Crystal record: Sb2Ga2PAs3 (F-43m)

This crystal was built from In2Ga2PAs3 (Cmm2; itself made from InAs by substitution) by rearranging the Ga and In atoms into a pattern of space group Imm2, then replacing In by Sb.

How was it computed?
VASP relaxed the cell in r2SCAN, with PBE PAW potentials (P, Ga_d, As, Sb), a 450 eV cutoff, Gaussian smearing of 0.1 eV. A copy was also relaxed with PBEsol (VASP), the machine-learned potential PET-OMAD-S and BEEF-vdW (VASP).

Computing times, on virtual CPUs of a shared Intel Xeon server
Method | k-points | One run
r2SCAN (VASP) | 5×5×5 | 4.7 min on 2 CPUs
PBEsol (VASP) | 5×5×5 | 3.9 min on 1 CPU
BEEF-vdW (VASP) | 5×5×5 | 2.4 min on 4 CPUs
revTPSS (VASP) | 5×5×5 | 24 min on 2 CPUs
HSE06 (VASP) | 3×3×3 | 9.1 min on 16 CPUs
PET-OMAD-S | n/a | under 1 s on 1 CPU
One run is the wall time to compute the 16-atom cell from scratch, at fixed geometry with those k-points, plus any analysis of its bands, orbitals and charges, which differs between methods.

A machine-learned potential finds that this structure, once disturbed, distorts and gains at least 146 meV per atom. The formation energy's elemental references include orthorhombic P. BEEF-vdW is a GGA with nonlocal correlation for dispersion forces, fitted with surface chemistry in mind. The density of states is a broadened average over interpolated bands, and can be 20% or more from the value at the Fermi level itself.

Where are the atoms?
Cubic, F-43m (No. 216), with a = 12.103 Å
P 4d (1/4, 1/4, 3/4), 4c (1/4, 1/4, 1/4)
Ga 16e (0.1278, 0.1278, 0.8722)
Sb 16e (0.1267, 0.1267, 0.3733)
As 24f (0, 0, 0.2297)

What is known of its stability?
At 0 K, r2SCAN finds a vibration that is very soft or unstable. In r2SCAN it is unstable against its elements.

What does the calculation predict?
Property | r2SCAN | PBEsol | PET-OMAD-S | BEEF-vdW
Formation energy (eV/atom) | 0.141 | 0.184 | 0.177 | 0.127
Volume per atom (Å³) | 27.70 | 27.22 | 27.09 | 29.37
Density of states within 0.4 eV of E_F (states/eV per atom) | 0.50 | 0.55 | n/a | 0.52
Highest phonon at Γ (cm⁻¹) | n/a | 244 | 246 | n/a

It has no band gap in r2SCAN.